Relaxed structures: Mg3SnSe2Te2

A uniaxial stress strained Mg3SnSe2Te2 along [001]. Positive strain is tensile. Indices refer to the conventional cell of the ordered crystal (Pmmm). The atoms and the rest of the lattice relaxed, so that the only stress is the imposed one.

Mg3SnSe2Te2 (Pmmm), unstable to distortion according to a learned potential, relaxed in PBE (SIESTA):
{"group": "Pmmm", "cell": {"a": 4.164, "b": 6.028, "c": 8.348}, "sites": [["Mg", "1c", 0, 0, 0.5], ["Mg", "2t", 0.5, 0.5, 0.2547], ["Se", "2s", 0.5, 0, 0.2691], ["Sn", "1a", 0, 0, 0], ["Te", "1e", 0, 0.5, 0], ["Te", "1g", 0, 0.5, 0.5]]}

Mg3SnSe2Te2 (Pmmm), +0.75% uniaxial strain along [001], relaxed in r2SCAN (VASP):
{"group": "Pmmm", "cell": {"a": 4.092, "b": 5.98, "c": 8.314}, "sites": [["Mg", "1c", 0, 0, 0.5], ["Mg", "2t", 0.5, 0.5, 0.2549], ["Se", "2s", 0.5, 0, 0.2692], ["Sn", "1a", 0, 0, 0], ["Te", "1e", 0, 0.5, 0], ["Te", "1g", 0, 0.5, 0.5]]}

Mg3SnSe2Te2 (Pmmm), +0.75% uniaxial strain along [001], relaxed in PBEsol (VASP):
{"group": "Pmmm", "cell": {"a": 4.074, "b": 5.913, "c": 8.26}, "sites": [["Mg", "1c", 0, 0, 0.5], ["Mg", "2t", 0.5, 0.5, 0.2543], ["Se", "2s", 0.5, 0, 0.267], ["Sn", "1a", 0, 0, 0], ["Te", "1e", 0, 0.5, 0], ["Te", "1g", 0, 0.5, 0.5]]}

Mg3SnSe2Te2 (Pmmm), +1.5% uniaxial strain along [001], relaxed in r2SCAN (VASP):
{"group": "Pmmm", "cell": {"a": 4.082, "b": 5.973, "c": 8.376}, "sites": [["Mg", "1c", 0, 0, 0.5], ["Mg", "2t", 0.5, 0.5, 0.255], ["Se", "2s", 0.5, 0, 0.2691], ["Sn", "1a", 0, 0, 0], ["Te", "1e", 0, 0.5, 0], ["Te", "1g", 0, 0.5, 0.5]]}

Mg3SnSe2Te2 (Pmmm), +1.5% uniaxial strain along [001], relaxed in PBEsol (VASP):
{"group": "Pmmm", "cell": {"a": 4.061, "b": 5.907, "c": 8.322}, "sites": [["Mg", "1c", 0, 0, 0.5], ["Mg", "2t", 0.5, 0.5, 0.2544], ["Se", "2s", 0.5, 0, 0.2669], ["Sn", "1a", 0, 0, 0], ["Te", "1e", 0, 0.5, 0], ["Te", "1g", 0, 0.5, 0.5]]}

Mg3SnSe2Te2 (Pmmm), +2.25% uniaxial strain along [001], relaxed in r2SCAN (VASP):
{"group": "Pmmm", "cell": {"a": 4.072, "b": 5.966, "c": 8.438}, "sites": [["Mg", "1c", 0, 0, 0.5], ["Mg", "2t", 0.5, 0.5, 0.2552], ["Se", "2s", 0.5, 0, 0.2691], ["Sn", "1a", 0, 0, 0], ["Te", "1e", 0, 0.5, 0], ["Te", "1g", 0, 0.5, 0.5]]}

Mg3SnSe2Te2 (Pmmm), +2.25% uniaxial strain along [001], relaxed in PBEsol (VASP):
{"group": "Pmmm", "cell": {"a": 4.049, "b": 5.901, "c": 8.383}, "sites": [["Mg", "1c", 0, 0, 0.5], ["Mg", "2t", 0.5, 0.5, 0.2545], ["Se", "2s", 0.5, 0, 0.2668], ["Sn", "1a", 0, 0, 0], ["Te", "1e", 0, 0.5, 0], ["Te", "1g", 0, 0.5, 0.5]]}

Mg3SnSe2Te2 (Pmmm), +2.25% uniaxial strain along [001], relaxed in PBE (SIESTA):
{"group": "Pmmm", "cell": {"a": 4.131, "b": 6.011, "c": 8.536}, "sites": [["Mg", "1c", 0, 0, 0.5], ["Mg", "2t", 0.5, 0.5, 0.255], ["Se", "2s", 0.5, 0, 0.2691], ["Sn", "1a", 0, 0, 0], ["Te", "1e", 0, 0.5, 0], ["Te", "1g", 0, 0.5, 0.5]]}

Mg3SnSe2Te2 (Pmmm), +2.25% uniaxial strain along [001], other dimensions held, relaxed in r2SCAN (VASP):
{"group": "Pmmm", "cell": {"a": 4.103, "b": 5.987, "c": 8.438}, "sites": [["Mg", "1c", 0, 0, 0.5], ["Mg", "2t", 0.5, 0.5, 0.2552], ["Se", "2s", 0.5, 0, 0.269], ["Sn", "1a", 0, 0, 0], ["Te", "1e", 0, 0.5, 0], ["Te", "1g", 0, 0.5, 0.5]]}

Mg3SnSe2Te2 (Pmmm), +2.25% uniaxial strain along [001], other dimensions held, relaxed in PBEsol (VASP):
{"group": "Pmmm", "cell": {"a": 4.086, "b": 5.918, "c": 8.383}, "sites": [["Mg", "1c", 0, 0, 0.5], ["Mg", "2t", 0.5, 0.5, 0.2545], ["Se", "2s", 0.5, 0, 0.2667], ["Sn", "1a", 0, 0, 0], ["Te", "1e", 0, 0.5, 0], ["Te", "1g", 0, 0.5, 0.5]]}
